Trigonal EuSnNP from first principles

This crystal was built from EuSnNAs (P3m1; itself made from GaN by substitution) by replacing As by P.

VASP relaxed the cell in PBE, with PBE PAW potentials (N, P, Sn_d, Eu), a 520 eV cutoff, Gaussian smearing of 0.1 eV. That geometry also served for r2SCAN (VASP).

Computing times, on virtual CPUs of a shared server
Method | k-points | One run
PBE (VASP) | 11×11×5 | 2 min on 6 CPUs
r2SCAN (VASP) | 11×11×5 | 14 min on 2 CPUs
One run is the wall time to compute the 4-atom cell from scratch, at fixed geometry with those k-points, plus any analysis of its bands, orbitals and charges, which differs between methods.

A machine-learned potential finds that this structure, once disturbed, distorts and gains at least 317 meV per atom. The density of states is a broadened average over interpolated bands, and can be 20% or more from the value at the Fermi level itself. The formation energy's elemental references include orthorhombic P. PBE: Without U the 4f levels lie too near the Fermi level. r2SCAN: Without U the 4f levels lie too near the Fermi level. The Fermi velocity is from interpolated bands, which at times puts it 10 to 20% too low. The spins were started parallel, and another order may lie lower.

Property | PBE | r2SCAN
Formation energy (eV/atom) | −0.025 | n/a
Spin moment per atom (μB) | 1.61 | 1.62
Volume per atom (Å³) | 23.28 | n/a
Density of states at E_F (states/eV per atom) | 0.90 | 0.80
Mean Fermi velocity (10⁵ m/s) | 1.6 | 1.7

It has no band gap in PBE, and the states at the Fermi level are mainly Eu f. The machine-learned potential SevenNet-0 has no result, as it relaxes the crystal to another structure.

The crystal is trigonal (P3m1). Its primitive cell in POSCAR format:
EuSnNP
1.0
3.9148 0 0
-1.9574 3.3904 0
0 0 7.0151
N P Sn Eu
1 1 1 1
Direct
0 0 0.8928
0.6667 0.3333 0.3322
0.6667 0.3333 0.9778
0 0 0.5473